Cs2SrGe2Se2S2 (C2/m)

This crystal was derived from Cs2SrSn2Se4 (C2/m) by replacing 50% of the Se by S in an ordered pattern, then replacing Sn by Ge.

How was it computed?
Structure relaxed by r2SCAN in our DFT code. Also run on that structure: the hybrid HSE06 (VASP). Relaxed separately: PBEsol (our DFT code) and the machine-learned potential PET-MAD-S 1.6+D3(BJ).

Computing times, on virtual CPUs of a shared AMD EPYC server
Method | k-points | One run
r2SCAN (our DFT code) | 6×3×6 | 85 s on 1 CPU
PBEsol (our DFT code) | 6×3×6 | 51 s on 1 CPU
mBJ (VASP) | 6×3×6 | not given
mTASK (VASP) | 6×3×6 | not given
DD-PBE0 (our DFT code) | 4×2×4 | 2 min on 2 CPUs
HSE06 (VASP) | 4×2×4 | not given
PET-MAD-S 1.6+D3(BJ) | n/a | under 1 s on 1 CPU
One run is the wall time to compute the 9-atom cell from scratch, at fixed geometry with those k-points, plus any analysis of its bands, orbitals and charges, which differs between methods. One run of DD-PBE0 (our DFT code) leaves out the run for its permittivity.

The formation energy's elemental references include the S8 molecule.

What does the calculation predict?
Property | Method and value
Band gap (eV) | r2SCAN gives 1.01, HSE06 gives 1.31, PBEsol gives 0.76
Formation energy (eV/atom) | r2SCAN gives −1.188, PBEsol gives −1.057, PET-MAD-S 1.6+D3(BJ) gives −1.230
Volume per atom (Å³) | r2SCAN gives 31.51, PBEsol gives 29.77, PET-MAD-S 1.6+D3(BJ) gives 30.21
Harmonic-mean electron mass (m_e) | r2SCAN gives 0.350, PBEsol gives 0.303
Harmonic-mean hole mass (m_e) | r2SCAN gives 0.64, PBEsol gives 0.52
Highest TO phonon at Γ (cm⁻¹) | r2SCAN gives 314, PBEsol gives 314, PET-MAD-S 1.6+D3(BJ) gives 304

In r2SCAN the gap is indirect; the valence edge is mainly Se p and Ge s.

What is known of its stability?
At 0 K, r2SCAN finds no imaginary vibration at the zone centre, though PBEsol finds almost no stiffness against one strain.

Where are the atoms?
The crystal is monoclinic, C2/m (No. 12), with a = 18.141 Å, b = 4.054 Å, c = 8.753 Å, β = 118.2°. Its sites are Se 4i (0.1876, 0, 0.232); S 4i (0.4494, 0, 0.186); Sr 2a (0, 0, 0); Ge 4i (0.6876, 0, 0.037); Cs 4i (0.1195, 0, 0.559).